Tetragonal MgHg3S4 from first principles

MgHg3S4 was derived from MgCd3S4 (P-4m2; itself made from CdS by substitution) by replacing Cd by Hg.

r2SCAN: meta-GGA DFT (our DFT code), gave the structure
HSE06: hybrid DFT (VASP), at the r2SCAN geometry

Computing times, on virtual CPUs of a shared AMD EPYC server
Method | k-points | One run
r2SCAN (our DFT code) | 6×6×2 | 53 s on 1 CPU
GLLB-SC (GPAW) | 6×6×2 | not given
HLE17 (VASP) | 6×6×2 | not given
PBE0 (our DFT code) | 3×3×1 | 32 s on 1 CPU
HSE06 (VASP) | 3×3×1 | not given
One run is the wall time to compute the 8-atom cell from scratch, at fixed geometry with those k-points, plus any analysis of its bands, orbitals and charges, which differs between methods.

Spin-orbit coupling is left out of the properties listed below, though the crystal holds Hg. The formation energy's elemental references include the S8 molecule. For the thermal conductivity, force constants were fitted to randomly displaced supercells, with k-meshes of their own, for the phonons' Boltzmann equation with three-phonon, four-phonon and isotope scattering. The crystal is perfect, ordered and at its 0 K volume, and conduction and scattering by electrons are left out. With r2SCAN or PBEsol, half of about 90 measured crystals came within a fifth and nine in ten within a factor of 2, not counting the softest and most anharmonic, for which no value is given. Heat that tunnels between modes is added, by Wigner's formula. A random alloy can conduct several times less than an ordered one, and tens of times less if its masses differ widely. A learned potential lacks long-range dipole forces, and is typically 10 to 25% from DFT.

Band gap (eV): r2SCAN gives 0.56, HSE06 gives 1.17
Formation energy (eV/atom): r2SCAN gives −0.582
Volume per atom (Å³): r2SCAN gives 25.14
Mean lattice thermal conductivity at 300 K (W/(m K)): r2SCAN gives 1.13

In r2SCAN the gap is direct; the valence edge is mainly S p; the conduction edge is mainly Hg s and S s. In our DFT code, PBEsol gives a mean lattice thermal conductivity at 300 K of 1.60 W/(m K) (while in VASP it gives 1.45 W/(m K)). PBE0 typically makes a semiconductor's gap 0.5 eV too wide. The hybrid PBE0 in our DFT code disagrees on the band gap, giving 1.83 eV. All-electron LDA in the program FLEUR disagrees on the band gap, giving 0.05 eV.

At 0 K, r2SCAN finds no imaginary vibration at the zone centre.

The crystal is tetragonal (P-4m2). Its primitive cell in extended XYZ format, in Å:
8
Lattice="4.157 0 0 0 4.157 0 0 0 11.6363" pbc="T T T"
Mg 0 0 5.818
S 2.079 0 7.128
S 0 2.079 4.508
S 2.079 0 1.5
S 0 2.079 10.136
Hg 0 0 0
Hg 2.079 2.079 8.634
Hg 2.079 2.079 3.002